Relaxed structures: Zr6NO2

Films of Zr6NO2 with (001) faces were cut to different thicknesses. Each has the bulk's composition, and bare surfaces. Indices refer to the conventional cell of the ordered crystal (Pnnm). The in-plane lattice was held at the bulk's, and all atoms relaxed.

The (001) surface of Zr6NO2 (Pnnm), 4.9 Å film, relaxed in r2SCAN:
9
Lattice="5.1876 0 0 0 5.6658 0 0 0 16.261" pbc="T T F"
Zr 1.498 1.062 6.566
Zr 3.689 4.604 6.566
O 2.594 2.833 6.767
N 2.594 0 8.13
Zr 4.069 1.779 8.13
Zr 1.118 3.886 8.13
O 2.594 2.833 9.494
Zr 1.498 1.062 9.695
Zr 3.689 4.604 9.695

The (001) surface of Zr6NO2 (Pnnm), 4.9 Å film, relaxed in PBEsol:
9
Lattice="5.1294 0 0 0 5.626 0 0 0 16.261" pbc="T T F"
Zr 1.476 1.053 6.59
Zr 3.653 4.573 6.59
O 2.565 2.813 6.739
N 2.565 0 8.13
Zr 3.996 1.763 8.13
Zr 1.133 3.863 8.13
O 2.565 2.813 9.522
Zr 1.476 1.053 9.671
Zr 3.653 4.573 9.671

The (001) surface of Zr6NO2 (Pnnm), 9.7 Å film, relaxed in r2SCAN:
18
Lattice="5.1876 0 0 0 5.6658 0 0 0 21.1214" pbc="T T F"
Zr 1.448 1.067 6.543
Zr 3.74 4.599 6.543
O 2.594 2.833 6.775
N 2.594 0 8.065
Zr 4.014 1.789 8.099
Zr 1.173 3.877 8.099
O 2.594 2.833 9.675
Zr 1.348 0.918 9.781
Zr 3.84 4.747 9.781
Zr 3.942 1.914 11.341
Zr 1.246 3.751 11.341
O 0 0 11.446
Zr 1.42 1.044 13.023
Zr 3.767 4.622 13.023
N 0 2.833 13.056
O 0 0 14.347
Zr 4.042 1.766 14.578
Zr 1.146 3.9 14.578

The (001) surface of Zr6NO2 (Pnnm), 9.7 Å film, relaxed in PBEsol:
18
Lattice="5.1294 0 0 0 5.626 0 0 0 21.1214" pbc="T T F"
Zr 1.432 1.049 6.587
Zr 3.697 4.577 6.587
O 2.565 2.813 6.737
N 2.565 0 8.103
Zr 3.935 1.797 8.126
Zr 1.195 3.829 8.126
O 2.565 2.813 9.712
Zr 1.337 0.911 9.772
Zr 3.793 4.715 9.772
Zr 3.901 1.902 11.349
Zr 1.228 3.724 11.349
O 0 0 11.409
Zr 1.37 1.016 12.995
N 0 2.813 13.018
Zr 3.759 4.61 12.995
O 0 0 14.385
Zr 3.997 1.764 14.535
Zr 1.132 3.862 14.535

The (001) surface of Zr6NO2 (Pnnm), 14.6 Å film, relaxed in r2SCAN:
27
Lattice="5.1876 0 0 0 5.6658 0 0 0 25.9818" pbc="T T F"
Zr 1.45 1.066 6.519
Zr 3.737 4.599 6.519
O 2.594 2.833 6.756
N 2.594 0 8.044
Zr 4.013 1.787 8.082
Zr 1.174 3.878 8.082
O 2.594 2.833 9.65
Zr 1.336 0.924 9.754
Zr 3.852 4.742 9.754
Zr 3.905 1.927 11.343
Zr 1.283 3.739 11.343
O 0 0 11.409
Zr 1.327 0.991 12.991
N 0 2.833 12.991
Zr 3.86 4.675 12.991
O 0 0 14.573
Zr 3.905 1.927 14.638
Zr 1.283 3.739 14.638
Zr 1.336 0.924 16.228
Zr 3.852 4.742 16.228
O 2.594 2.833 16.332
N 2.594 0 17.937
Zr 4.013 1.787 17.9
Zr 1.174 3.878 17.9
O 2.594 2.833 19.225
Zr 1.45 1.066 19.462
Zr 3.737 4.599 19.462

The (001) surface of Zr6NO2 (Pnnm), 14.6 Å film, relaxed in PBEsol:
27
Lattice="5.1294 0 0 0 5.626 0 0 0 25.9818" pbc="T T F"
Zr 1.434 1.047 6.586
Zr 3.695 4.579 6.586
O 2.565 2.813 6.742
N 2.565 0 8.107
Zr 3.935 1.793 8.129
Zr 1.195 3.833 8.129
O 2.565 2.813 9.708
Zr 1.327 0.916 9.77
Zr 3.802 4.71 9.77
O 0 0 11.391
Zr 3.869 1.914 11.36
Zr 1.261 3.712 11.36
Zr 1.285 0.974 12.991
N 0 2.813 12.991
Zr 3.844 4.652 12.991
O 0 0 14.591
Zr 3.869 1.914 14.622
Zr 1.261 3.712 14.622
Zr 1.327 0.916 16.212
Zr 3.802 4.71 16.212
O 2.565 2.813 16.273
N 2.565 0 17.875
Zr 3.935 1.793 17.853
Zr 1.195 3.833 17.853
O 2.565 2.813 19.24
Zr 1.434 1.047 19.395
Zr 3.695 4.579 19.395

The (001) surface of Zr6NO2 (Pnnm), 19.4 Å film, relaxed in r2SCAN:
36
Lattice="5.1876 0 0 0 5.6658 0 0 0 30.8422" pbc="T T F"
Zr 1.451 1.067 6.499
Zr 3.737 4.599 6.499
O 2.594 2.833 6.738
N 2.594 0 8.023
Zr 4.014 1.786 8.061
Zr 1.173 3.88 8.061
O 2.594 2.833 9.628
Zr 1.337 0.924 9.735
Zr 3.85 4.742 9.735
Zr 3.908 1.928 11.321
Zr 1.28 3.737 11.321
O 0 0 11.387
Zr 1.325 0.991 12.972
N 0 2.833 12.977
Zr 3.862 4.675 12.972
O 0 0 14.548
Zr 3.895 1.922 14.613
Zr 1.293 3.744 14.613
Zr 1.301 0.911 16.229
Zr 3.887 4.755 16.229
O 2.594 2.833 16.295
N 2.594 0 17.865
Zr 3.919 1.842 17.871
Zr 1.269 3.824 17.871
Zr 1.314 0.905 19.522
O 2.594 2.833 19.456
Zr 3.874 4.761 19.522
Zr 3.931 1.909 21.107
Zr 1.257 3.757 21.107
O 0 0 21.214
Zr 1.421 1.047 22.781
N 0 2.833 22.819
Zr 3.767 4.619 22.781
O 0 0 24.105
Zr 4.045 1.766 24.343
Zr 1.143 3.899 24.343

The (001) surface of Zr6NO2 (Pnnm), 19.4 Å film, relaxed in PBEsol:
36
Lattice="5.1294 0 0 0 5.626 0 0 0 30.8422" pbc="T T F"
Zr 1.435 1.049 6.586
Zr 3.695 4.577 6.586
O 2.565 2.813 6.744
N 2.565 0 8.105
Zr 3.936 1.791 8.13
Zr 1.193 3.835 8.13
O 2.565 2.813 9.707
Zr 1.329 0.916 9.772
Zr 3.801 4.71 9.772
O 0 0 11.389
Zr 3.87 1.914 11.359
Zr 1.259 3.712 11.359
Zr 1.284 0.976 12.993
N 0 2.813 12.994
Zr 3.845 4.65 12.993
O 0 0 14.587
Zr 3.86 1.911 14.618
Zr 1.269 3.715 14.618
Zr 1.296 0.902 16.224
Zr 3.834 4.724 16.224
O 2.565 2.813 16.255
N 2.565 0 17.848
Zr 3.849 1.837 17.849
Zr 1.281 3.789 17.849
Zr 1.306 0.899 19.483
O 2.565 2.813 19.453
Zr 3.824 4.727 19.483
O 0 0 21.135
Zr 3.893 1.897 21.07
Zr 1.236 3.729 21.07
Zr 1.371 1.022 22.713
N 0 2.813 22.737
Zr 3.758 4.604 22.713
O 0 0 24.098
Zr 3.999 1.764 24.256
Zr 1.13 3.862 24.256
